Monoclinic Y4AuAsSe2 from first principles

The starting structure is a calculated one from the Alexandria database (agm004815530).

How was it computed?
r2SCAN: meta-GGA DFT (VASP), gave the structure
HSE06: hybrid DFT (VASP), at the r2SCAN geometry
PBEsol: plane-wave DFT (VASP), relaxed for itself
SevenNet-l3i5: machine-learned potential, relaxed for itself

Computing times, on virtual CPUs of a shared Intel Xeon server
Method | k-points | One run
r2SCAN (VASP) | 5×9×5 | not given
r2SCAN (GPAW) | 5×9×5 | 5.5 min on 8 CPUs
PBEsol (VASP) | 5×9×5 | not given
OFR2 (VASP) | 5×9×5 | not given
HSE06 (VASP) | 4×8×4 | not given
SevenNet-l3i5 | n/a | under 1 s on 1 CPU
One run is the wall time to compute the 8-atom cell from scratch, at fixed geometry with those k-points, plus any analysis of its bands, orbitals and charges, which differs between methods. HSE06 (VASP) takes its exact exchange from every second k-point along each axis.

HSE06 tends to make a metal's bands too wide and its moments too large, so a GGA is often nearer to measurement. The density of states is a broadened average over interpolated bands, and can be 20% or more from the value at the Fermi level itself.

Where are the atoms?
data_Y4AuAsSe2
_symmetry_space_group_name_H-M 'P2/m'
_symmetry_Int_Tables_number 10
_cell_length_a 7.133
_cell_length_b 4.055
_cell_length_c 7.222
_cell_angle_alpha 90
_cell_angle_beta 108.68
_cell_angle_gamma 90
loop_
_atom_site_label
_atom_site_fract_x
_atom_site_fract_y
_atom_site_fract_z
As1 0.5 0.5 0
Se1 0 0.5 0.5
Se2 0.5 0 0.5
Y1 0.7448 0 0.2414
Y2 0.249 0.5 0.2452
Au1 0 0 0

What does the calculation predict?
Property | Method and value
Formation energy (eV/atom) | r2SCAN gives −1.712, PBEsol gives −1.524, SevenNet-l3i5 gives −1.474
Volume per atom (Å³) | r2SCAN gives 24.74, PBEsol gives 23.76, SevenNet-l3i5 gives 25.27
Bulk modulus (GPa) | SevenNet-l3i5 gives 62
Density of states at E_F (states/eV per atom) | r2SCAN gives 0.53, HSE06 gives 0.38, PBEsol gives 0.51

It has no band gap in r2SCAN, and the states at the Fermi level are mainly Y d. It has none in HSE06 either.

What is known of its stability?
At 0 K, SevenNet-l3i5 finds no imaginary vibration in a supercell of 16 atoms.